Computed properties of TaNb6Ag (Pm-3)

This crystal was modelled from TaNb6Pd (Pm-3) by replacing Pd by Ag.

How was it computed?
The DFT code relaxed the cell in r2SCAN, with the DFT code's soft PAW datasets, plane waves to 500 eV, Gaussian smearing of 0.1 eV. A copy was also relaxed with the hybrid HSE06 and PBEsol.

Computing times, on virtual CPUs of a shared AMD EPYC server
Method | k-points | One run
r2SCAN | 7×7×7 | 28 s on 1 CPU
PBEsol | 7×7×7 | 15 s on 1 CPU
r2SCAN+SOC | 7×7×7 | 61 s on 1 CPU
HSE06 | 6×6×6 | 59 s on 4 CPUs
One run is the wall time to compute the 8-atom cell from scratch, at fixed geometry with those k-points, plus any analysis of its bands, orbitals and charges, which differs between methods.

HSE06 tends to make a metal's bands too wide and its moments too large, so a GGA is often nearer to measurement. The density of states is a broadened average over interpolated bands, and can be 20% or more from the value at the Fermi level itself. A review of the runs doubts the density of states, as the average over energy may be far from the value at the Fermi level itself, and can even change the other way.

Where are the atoms?
The crystal is cubic (Pm-3). Its primitive cell in fractional coordinates:
a, b, c = 5.253, 5.253, 5.253 Å; α, β, γ = 90°, 90°, 90°
Nb 0.2472 0 0.5
Nb 0.7528 0 0.5
Nb 0.5 0.2472 0
Nb 0.5 0.7528 0
Nb 0 0.5 0.2472
Nb 0 0.5 0.7528
Ag 0.5 0.5 0.5
Ta 0 0 0

What does the calculation predict?
Property | Method and value
Formation energy (eV/atom) | r2SCAN gives 0.105, HSE06 gives 0.113, PBEsol gives 0.098
Volume per atom (Å³) | r2SCAN gives 18.12, HSE06 gives 18.00, PBEsol gives 17.66
Bulk modulus (GPa) | HSE06 gives 183, PBEsol gives 185
Density of states at E_F (states/eV per atom) | r2SCAN gives 1.31, HSE06 gives 1.16, PBEsol gives 1.33
Shear modulus (GPa) | PBEsol gives 57
Debye temperature from elasticity (K) | PBEsol gives 308

It has no band gap in r2SCAN, and the states at the Fermi level are mainly Nb d. It has none in HSE06 either.

What is known of its stability?
At 0 K, r2SCAN finds no imaginary vibration in a supercell of 64 atoms. In r2SCAN it is unstable against its elements.